Orthorhombic TaTiP from first principles

This crystal was derived from VFeP (Pnma) by replacing V by Ta, then replacing Fe by Ti.

r2SCAN: meta-GGA DFT (VASP), gave the structure
PBEsol: plane-wave DFT (VASP), relaxed for itself
PET-OMat-S: machine-learned potential, relaxed for itself
BEEF-vdW: plane-wave DFT (VASP), at the r2SCAN geometry

Computing times, on virtual CPUs of a shared Intel Xeon server
Method | k-points | One run
r2SCAN (VASP) | 6×9×5 | not given
r2SCAN (GPAW) | 6×9×5 | 13 min on 8 CPUs
PBEsol (VASP) | 6×9×5 | not given
BEEF-vdW (VASP) | 6×9×5 | not given
LAK (VASP) | 6×9×5 | not given
PET-OMat-S | n/a | under 1 s on 1 CPU
PBEsol+DMFT (w2dynamics) | 10×6×4 | not given
One run is the wall time to compute the 12-atom cell from scratch, at fixed geometry with those k-points, plus any analysis of its bands, orbitals and charges, which differs between methods. DMFT's k-points and times are for primitive cells, which can have fewer atoms, and one run covers its bands and all the iterations of its loop.

The formation energy's elemental references include orthorhombic P. BEEF-vdW is a GGA with nonlocal correlation for dispersion forces, fitted with surface chemistry in mind. The density of states is a broadened average over interpolated bands, and can be 20% or more from the value at the Fermi level itself.

data_TaTiP
_symmetry_space_group_name_H-M 'Pnma'
_symmetry_Int_Tables_number 62
_cell_length_a 6.492
_cell_length_b 3.432
_cell_length_c 7.996
_cell_angle_alpha 90
_cell_angle_beta 90
_cell_angle_gamma 90
loop_
_atom_site_label
_atom_site_fract_x
_atom_site_fract_y
_atom_site_fract_z
P1 0.2619 0.25 0.1406
Ta1 0.0319 0.25 0.8292
Ti1 0.1426 0.25 0.4381

Formation energy (eV/atom): r2SCAN gives −0.990, PBEsol gives −1.016, PET-OMat-S gives −0.930
Volume per atom (Å³): r2SCAN gives 14.85, PBEsol gives 14.53, PET-OMat-S gives 14.95
Bulk modulus (GPa): PET-OMat-S gives 187
Density of states within 0.4 eV of E_F (states/eV per atom): r2SCAN gives 0.38, PBEsol gives 0.42, BEEF-vdW gives 0.43

It has no band gap in r2SCAN, and the states at the Fermi level are mainly Ti d and Ta d. Dynamical mean-field theory (PBEsol+DMFT in w2dynamics; U = 3.7 eV and J = 0.57 eV on Ti d; a static U of 2 eV on P p) describes the paramagnet at 600 K. Such results depend on U and J, and some true Mott insulators stay metals. The paramagnet is a Fermi liquid. It has a mass enhancement of 1.1 and no large unscreened d moment.

At 0 K, PET-OMat-S finds no imaginary vibration in a supercell of 24 atoms.